Tetragonal HfZrZnAg from first principles

HfZrZnAg was built from HfZrAuAg (P4mm) by replacing Au by Zn.

Method
We optimised the atoms and lattice with plane-wave r2SCAN, keeping the symmetry. For comparison we relaxed it with PBEsol.

Computing times, on virtual CPUs of a shared Intel Xeon server
Method | k-points | One run
r2SCAN | 10×10×6 | 97 s on 1 CPU
PBEsol | 10×10×6 | 67 s on 1 CPU
r2SCAN+SOC | 10×10×6 | 1.9 min on 1 CPU
HSE06 | 8×8×5 | 2.9 min on 2 CPUs
HISS | 8×8×5 | 2.7 min on 2 CPUs
One run is the wall time to compute the 4-atom cell from scratch, at fixed geometry with those k-points, plus any analysis of its bands, orbitals and charges, which differs between methods.

The plasma energy is the unscreened one, from the bands' slopes on the Fermi surface, which was sampled on a fine grid of its own, and not on the k-mesh. It is not the plasmon's energy, which is shifted by transitions between bands. Among metals that have been measured, Drude fits to optical data mostly come within 10% of such values for simple and noble metals. They are up to about 40% lower for transition metals and their compounds, and lower still for strongly correlated ones. The mean over directions is a root mean square, and can be far from the value in any one direction: here the values in the basal plane and along c differ by a factor of up to 1.6. Spin-orbit coupling can matter with Hf: in tests on metals with 5d elements, it lowered the plasma energy by 5% typically and 17% at most. The resistivity is only the part that phonons cause in a perfect, ordered crystal, by the Boltzmann equation with harmonic phonons and no thermal expansion. In tests, half of 74 compounds measured 1.1 to 2 times r2SCAN's value, or 1.2 to 2.1 times PBEsol's, in part from their defects. A quarter measured more, carbides often several times as much, and a few about a third less than was computed. Spin-orbit coupling is left out, and can matter with Hf: in tests with Ta, W, Re, Ir and Pt, leaving it out put the resistivity 4 to 36% low. The mean over directions is the inverse of the mean conductivity, and is near a polycrystal's value.

Structure
Tetragonal, P4mm (No. 99), with a = 3.352 Å, c = 6.792 Å
Zr 1b (1/2, 1/2, 0.288)
Ag 1a (0, 0, 0.554)
Hf 1a (0, 0, 0.000)
Zn 1b (1/2, 1/2, 0.757)

Stability
At 0 K, r2SCAN finds no imaginary vibration in a supercell of 128 atoms.

Properties
Property | r2SCAN | PBEsol
Formation energy (eV/atom) | −0.125 | −0.135
Volume per atom (Å³) | 19.08 | 18.56
Resistivity from phonons at 300 K (mean over directions), in μΩ cm | 29.7 | 26.9
Drude plasma energy (mean over directions), in eV | 3.62 | 3.81

It has no band gap in r2SCAN. It has none in HSE06 or HISS either.